Relaxed structures: HfPd3Te7Se

In HfPd3Te7Se, one Te atom in 21 (site 2 of 7) was replaced by P, S or Br. All runs used one cell of 36 atoms, in which the atoms and the lattice relaxed.

HfPd3Te7Se (P3m1), relaxed in r2SCAN+rVV10:
{"group": "P3m1", "cell": {"a": 3.988, "c": 22.482}, "sites": [["Hf", "1a", 0, 0, 0.502], ["Pd", "1a", 0, 0, 0.226], ["Pd", "1a", 0, 0, 0.7761], ["Pd", "1a", 0, 0, 0.9937], ["Se", "1c", "2/3", "1/3", 0.9387], ["Te", "1b", "1/3", "2/3", 0.0546], ["Te", "1b", "1/3", "2/3", 0.2877], ["Te", "1b", "1/3", "2/3", 0.5793], ["Te", "1b", "1/3", "2/3", 0.838], ["Te", "1c", "2/3", "1/3", 0.1637], ["Te", "1c", "2/3", "1/3", 0.4247], ["Te", "1c", "2/3", "1/3", 0.7153]]}

HfPd3Te7Se (P3m1), relaxed in rVV10:
{"group": "P3m1", "cell": {"a": 4.063, "c": 22.701}, "sites": [["Hf", "1a", 0, 0, 0.4982], ["Pd", "1a", 0, 0, 0.0066], ["Pd", "1a", 0, 0, 0.2274], ["Pd", "1a", 0, 0, 0.77], ["Se", "1c", "2/3", "1/3", 0.0623], ["Te", "1b", "1/3", "2/3", 0.1644], ["Te", "1b", "1/3", "2/3", 0.4209], ["Te", "1b", "1/3", "2/3", 0.7079], ["Te", "1b", "1/3", "2/3", 0.9449], ["Te", "1c", "2/3", "1/3", 0.2889], ["Te", "1c", "2/3", "1/3", 0.5754], ["Te", "1c", "2/3", "1/3", 0.8331]]}

P substituting for Te (site 2 of 7) in HfPd3Te7Se (P3m1), 1 in 21, relaxed in r2SCAN+rVV10:
{"group": "P31m", "cell": {"a": 6.89, "c": 22.333}, "sites": [["Hf", "3c", 0, 0.6658, 0.5051], ["P", "1a", 0, 0, 0.7309], ["Pd", "3c", 0, 0.6665, 0.992], ["Pd", "3c", 0, 0.6666, 0.2265], ["Pd", "3c", 0, 0.6775, 0.7715], ["Se", "1a", 0, 0, 0.9351], ["Se", "2b", "1/3", "2/3", 0.937], ["Te", "1a", 0, 0, 0.1634], ["Te", "1a", 0, 0, 0.4274], ["Te", "2b", "1/3", "2/3", 0.164], ["Te", "2b", "1/3", "2/3", 0.4272], ["Te", "2b", "1/3", "2/3", 0.7115], ["Te", "3c", 0, 0.3316, 0.8342], ["Te", "3c", 0, 0.3319, 0.0534], ["Te", "3c", 0, 0.3321, 0.5833], ["Te", "3c", 0, 0.333, 0.2888]]}

P substituting for Te (site 2 of 7) in HfPd3Te7Se (P3m1), 1 in 21, relaxed in rVV10:
{"group": "P31m", "cell": {"a": 7.015, "c": 22.606}, "sites": [["Hf", "3c", 0, 0.6655, 0.5045], ["P", "1a", 0, 0, 0.7267], ["Pd", "3c", 0, 0.6666, 0.2302], ["Pd", "3c", 0, 0.6667, 0.9917], ["Pd", "3c", 0, 0.679, 0.7685], ["Se", "1a", 0, 0, 0.9342], ["Se", "2b", "1/3", "2/3", 0.936], ["Te", "1a", 0, 0, 0.1663], ["Te", "1a", 0, 0, 0.427], ["Te", "2b", "1/3", "2/3", 0.1669], ["Te", "2b", "1/3", "2/3", 0.4267], ["Te", "2b", "1/3", "2/3", 0.7082], ["Te", "3c", 0, 0.3318, 0.5826], ["Te", "3c", 0, 0.3322, 0.0538], ["Te", "3c", 0, 0.3325, 0.8324], ["Te", "3c", 0, 0.333, 0.293]]}

S substituting for Te (site 2 of 7) in HfPd3Te7Se (P3m1), 1 in 21, relaxed in r2SCAN+rVV10:
{"group": "P31m", "cell": {"a": 6.877, "c": 22.386}, "sites": [["Hf", "3c", 0, 0.3339, 0.495], ["Pd", "3c", 0, 0.3232, 0.2268], ["Pd", "3c", 0, 0.3333, 0.008], ["Pd", "3c", 0, 0.3333, 0.7737], ["S", "1a", 0, 0, 0.2759], ["Se", "1a", 0, 0, 0.0635], ["Se", "2b", "1/3", "2/3", 0.0637], ["Te", "1a", 0, 0, 0.5729], ["Te", "1a", 0, 0, 0.8362], ["Te", "2b", "1/3", "2/3", 0.287], ["Te", "2b", "1/3", "2/3", 0.5731], ["Te", "2b", "1/3", "2/3", 0.8367], ["Te", "3c", 0, 0.6586, 0.1653], ["Te", "3c", 0, 0.6661, 0.9464], ["Te", "3c", 0, 0.6664, 0.7112], ["Te", "3c", 0, 0.6674, 0.4171]]}

S substituting for Te (site 2 of 7) in HfPd3Te7Se (P3m1), 1 in 21, relaxed in rVV10:
{"group": "P31m", "cell": {"a": 7.003, "c": 22.622}, "sites": [["Hf", "3c", 0, 0.6659, 0.5047], ["Pd", "3c", 0, 0.6667, 0.2305], ["Pd", "3c", 0, 0.6668, 0.9916], ["Pd", "3c", 0, 0.6772, 0.7696], ["S", "1a", 0, 0, 0.72], ["Se", "1a", 0, 0, 0.9352], ["Se", "2b", "1/3", "2/3", 0.9352], ["Te", "1a", 0, 0, 0.1669], ["Te", "1a", 0, 0, 0.4269], ["Te", "2b", "1/3", "2/3", 0.1665], ["Te", "2b", "1/3", "2/3", 0.4266], ["Te", "2b", "1/3", "2/3", 0.7091], ["Te", "3c", 0, 0.3323, 0.5826], ["Te", "3c", 0, 0.3336, 0.2933], ["Te", "3c", 0, 0.3339, 0.054], ["Te", "3c", 0, 0.3415, 0.8324]]}

Br substituting for Te (site 2 of 7) in HfPd3Te7Se (P3m1), 1 in 21, relaxed in r2SCAN+rVV10:
{"group": "P31m", "cell": {"a": 6.891, "c": 22.657}, "sites": [["Br", "1a", 0, 0, 0.2896], ["Hf", "3c", 0, 0.3333, 0.4986], ["Pd", "3c", 0, 0.3336, 0.2216], ["Pd", "3c", 0, 0.3338, 0.7749], ["Pd", "3c", 0, 0.3367, 0.0059], ["Se", "1a", 0, 0, 0.0644], ["Se", "2b", "1/3", "2/3", 0.0596], ["Te", "1a", 0, 0, 0.5758], ["Te", "1a", 0, 0, 0.8368], ["Te", "2b", "1/3", "2/3", 0.2814], ["Te", "2b", "1/3", "2/3", 0.5757], ["Te", "2b", "1/3", "2/3", 0.8364], ["Te", "3c", 0, 0.6659, 0.4219], ["Te", "3c", 0, 0.6668, 0.7133], ["Te", "3c", 0, 0.6696, 0.1607], ["Te", "3c", 0, 0.6702, 0.9456]]}

Br substituting for Te (site 2 of 7) in HfPd3Te7Se (P3m1), 1 in 21, relaxed in rVV10:
{"group": "P31m", "cell": {"a": 7.023, "c": 22.788}, "sites": [["Br", "1a", 0, 0, 0.2945], ["Hf", "3c", 0, 0.3332, 0.4983], ["Pd", "3c", 0, 0.3338, 0.7701], ["Pd", "3c", 0, 0.3342, 0.226], ["Pd", "3c", 0, 0.3366, 0.0064], ["Se", "1a", 0, 0, 0.0658], ["Se", "2b", "1/3", "2/3", 0.0612], ["Te", "1a", 0, 0, 0.5758], ["Te", "1a", 0, 0, 0.8333], ["Te", "2b", "1/3", "2/3", 0.2867], ["Te", "2b", "1/3", "2/3", 0.5757], ["Te", "2b", "1/3", "2/3", 0.8328], ["Te", "3c", 0, 0.6656, 0.4215], ["Te", "3c", 0, 0.667, 0.708], ["Te", "3c", 0, 0.6703, 0.9451], ["Te", "3c", 0, 0.6704, 0.1639]]}
